Relaxed structures: Ti2Si

One point defect at a time was put into Ti2Si: Si vacancy (site 2 of 2); Ti vacancy (11-fold site); H interstitial. The perfect cell has 27 atoms. Its lattice was held, and the atoms relaxed.

Ti2Si (P31m), relaxed in r2SCAN:
{"group": "P31m", "cell": {"a": 6.86, "c": 3.459}, "sites": [["Si", "1a", 0, 0, 0.0001], ["Si", "2b", "1/3", "2/3", 0.5], ["Ti", "3c", 0, 0.2586, 0.5001], ["Ti", "3c", 0, 0.5971, 0.9999]]}

Ti2Si (started in P31m), relaxed in PBEsol:
{"group": "P-62m", "cell": {"a": 6.825, "c": 3.42}, "sites": [["Si", "1b", 0, 0, 0.5], ["Si", "2c", "1/3", "2/3", 0], ["Ti", "3f", 0, 0.7402, 0], ["Ti", "3g", 0, 0.4024, 0.5]]}

A neutral Si vacancy (site 2 of 2) in Ti2Si (P31m), 27-atom cell, relaxed in r2SCAN:
{"group": "R3", "cell": {"a": 11.881, "c": 10.378}, "sites": [["Si", "3a", 0, 0, 0.1661], ["Si", "3a", 0, 0, 0.8325], ["Si", "9b", 0.002, 0.3311, 0.5006], ["Si", "9b", 0.0054, 0.6706, 0.3334], ["Ti", "9b", 0.0764, 0.8508, 0.5011], ["Ti", "9b", 0.0851, 0.579, 0.83], ["Ti", "9b", 0.0855, 0.839, 0.8353], ["Ti", "9b", 0.1951, 0.4622, 0.3441], ["Ti", "9b", 0.1959, 0.4639, 0.9892], ["Ti", "9b", 0.1968, 0.463, 0.6668]]}

A neutral Si vacancy (site 2 of 2) in Ti2Si (P31m), 27-atom cell, relaxed in PBEsol:
{"group": "R3", "cell": {"a": 11.821, "c": 10.261}, "sites": [["Si", "3a", 0, 0, 0.5002], ["Si", "3a", 0, 0, 0.8316], ["Si", "9b", 0.0021, 0.3306, 0.1673], ["Si", "9b", 0.0062, 0.6711, 0.0001], ["Ti", "9b", 0.0754, 0.8532, 0.1677], ["Ti", "9b", 0.0856, 0.5787, 0.4961], ["Ti", "9b", 0.0863, 0.84, 0.5025], ["Ti", "9b", 0.1956, 0.4626, 0.0107], ["Ti", "9b", 0.1965, 0.4643, 0.6559], ["Ti", "9b", 0.197, 0.4623, 0.3335]]}

A neutral Ti vacancy (11-fold site) in Ti2Si (P31m), 27-atom cell, relaxed in r2SCAN:
26
Lattice="3.4298 -5.9406 -3.4593 -6.8596 0 -3.4593 3.4298 5.9406 -3.4593" pbc="T T T"
Si 6.687 0 -6.961
Ti -1.378 -2.332 -6.916
Si 0.016 0 -6.936
Ti 2.775 0 -6.886
Ti -1.378 2.332 -6.916
Ti -2.509 -4.443 -5.261
Ti -2.509 4.443 -5.261
Si 0 -3.912 -5.187
Si -3.408 -2.025 -5.174
Si 3.437 -2.007 -5.188
Ti 0.902 -1.514 -5.184
Ti -1.806 0 -5.156
Ti 0.902 1.514 -5.184
Si -3.408 2.025 -5.174
Si 3.437 2.007 -5.188
Si 0 3.912 -5.187
Ti 5.044 0 -5.15
Ti 2.045 -3.545 -3.458
Ti -1.343 -2.414 -3.458
Ti 2.783 0 -3.469
Ti -1.343 2.414 -3.458
Ti 2.045 3.545 -3.458
Si -0.005 0 -3.419
Ti -1.917 0 -1.834
Ti 0.945 -1.511 -1.671
Ti 0.945 1.511 -1.671

A neutral Ti vacancy (11-fold site) in Ti2Si (P31m), 27-atom cell, relaxed in PBEsol:
26
Lattice="3.4125 -5.9107 -3.4204 -6.825 0 -3.4204 3.4125 5.9107 -3.4204" pbc="T T T"
Si 0.018 0 -6.86
Si 6.612 0 -6.89
Ti -1.377 -2.31 -6.835
Ti 2.767 0 -6.819
Ti -1.377 2.31 -6.835
Ti -2.495 -4.423 -5.217
Ti -2.495 4.423 -5.217
Si -0.001 -3.889 -5.142
Si -3.389 -2.015 -5.096
Si 3.421 -2.002 -5.127
Ti 0.907 -1.512 -5.129
Ti -1.796 0 -5.093
Ti 5.003 0 -5.078
Ti 0.907 1.512 -5.129
Si -3.389 2.015 -5.096
Si 3.421 2.002 -5.127
Si -0.001 3.889 -5.142
Ti 2.029 -3.523 -3.416
Ti -1.322 -2.403 -3.423
Si 0.011 0 -3.38
Ti 2.77 0 -3.421
Ti -1.322 2.403 -3.423
Ti 2.029 3.523 -3.416
Ti -1.925 0 -1.844
Ti 0.947 -1.502 -1.636
Ti 0.947 1.502 -1.636

A neutral H interstitial in Ti2Si (P31m), 27-atom cell, relaxed in r2SCAN:
28
Lattice="3.4298 -5.9406 -3.4593 -6.8596 0 -3.4593 3.4298 5.9406 -3.4593" pbc="T T T"
Ti -1.396 -2.384 -6.929
Si -0.006 0 -6.92
Ti 2.751 0.012 -6.92
H 4.551 0.645 -6.92
Ti -1.381 2.396 -6.914
Si -0.024 -3.934 -5.255
Ti -2.548 -4.4 -5.187
Si -3.428 -1.979 -5.188
Si 3.425 -1.975 -5.189
Ti 0.888 -1.531 -5.19
Ti -1.772 -0.002 -5.189
Ti 5.095 0.004 -5.201
Ti 0.879 1.533 -5.186
Si -3.43 1.977 -5.186
Si 0.004 3.963 -5.191
Ti -2.538 4.401 -5.179
Si 3.404 2.003 -5.126
Ti 2.036 -3.54 -3.462
Ti -1.376 -2.404 -3.458
Si -6.796 -0.013 -3.46
Ti -4.082 -0.005 -3.46
Si -0.004 -0.003 -3.458
Ti 2.768 -0.002 -3.456
Ti -1.379 2.397 -3.46
Ti 2.044 3.538 -3.449
Ti 0.893 -1.541 -1.739
Ti -1.764 0.003 -1.719
Ti 0.881 1.541 -1.735

A neutral H interstitial in Ti2Si (P31m), 27-atom cell, relaxed in PBEsol:
28
Lattice="3.4125 -5.9107 -3.4204 -6.825 0 -3.4204 3.4125 5.9107 -3.4204" pbc="T T T"
Ti -1.387 -2.37 -6.85
Si -0.004 0.001 -6.84
Ti 2.733 0.013 -6.842
H 4.526 0.651 -6.842
Ti -1.373 2.381 -6.836
Si -0.02 -3.919 -5.195
Ti -2.531 -4.371 -5.128
Si -3.411 -1.97 -5.128
Si 3.407 -1.965 -5.129
Ti 0.888 -1.532 -5.133
Ti -1.771 -0.003 -5.13
Ti 5.062 0 -5.135
Ti 0.88 1.534 -5.128
Si -3.412 1.967 -5.128
Si 3.391 1.989 -5.069
Si 0.003 3.944 -5.134
Ti -2.523 4.373 -5.122
Ti 2.025 -3.524 -3.422
Ti -1.366 -2.391 -3.42
Si -6.77 -0.009 -3.421
Ti -4.066 -0.005 -3.422
Si 0 -0.003 -3.421
Ti 2.751 -0.003 -3.416
Ti -1.37 2.382 -3.422
Ti 2.034 3.525 -3.41
Ti 0.891 -1.54 -1.717
Ti -1.761 -0.001 -1.707
Ti 0.881 1.541 -1.716
